Cubic Y4Pt4SnGe3 from first principles

Y4Pt4SnGe3 was derived from ThPtSn (F-43m) by replacing Th by Y, then replacing 75% of the Sn by Ge in an ordered pattern.

How was it computed?
r2SCAN: meta-GGA DFT (our DFT code), gave the structure
PBEsol: plane-wave DFT (our DFT code), relaxed for itself
MACE-MPA-0: machine-learned potential, relaxed for itself
LDA: plane-wave DFT (VASP), at the r2SCAN geometry

Computing times, on virtual CPUs of a shared Intel Xeon (Granite Rapids) server
Method | k-points | One run
r2SCAN (our DFT code) | 5×5×5 | 2 min on 1 CPU
r2SCAN (VASP) | 5×5×5 | not given
PBEsol (our DFT code) | 5×5×5 | 76 s on 1 CPU
LDA (VASP) | 5×5×5 | not given
MACE-MPA-0 | n/a | under 1 s on 1 CPU
One run is the wall time to compute the 12-atom cell from scratch, at fixed geometry with those k-points, plus any analysis of its bands, orbitals and charges, which differs between methods.

A machine-learned potential finds that this structure, once disturbed, distorts and gains at least 19 meV per atom. The density of states is a broadened average over interpolated bands, and can be 20% or more from the value at the Fermi level itself.

Where are the atoms?
{"space_group": "P-43m (No. 215)", "abc_angstrom": [6.47, 6.47, 6.47], "angles": [90, 90, 90], "sites": [["Ge", "3c", 0, 0.5, 0.5], ["Sn", "1a", 0, 0, 0], ["Pt", "4e", 0.2527, 0.2527, 0.2527], ["Y", "3d", 0, 0, 0.5], ["Y", "1b", 0.5, 0.5, 0.5]]}

What does the calculation predict?
Method | Formation energy (eV/atom) | Volume per atom (Å³) | Density of states within 0.4 eV of E_F (states/eV per atom)
r2SCAN | −1.030 | 22.57 | 0.87
PBEsol | −0.942 | 22.06 | 0.94
MACE-MPA-0 | −0.934 | 23.04 | n/a
LDA | n/a | n/a | 0.95

It has no band gap in r2SCAN.

What is known of its stability?
At 0 K, PBEsol finds it unstable against strain.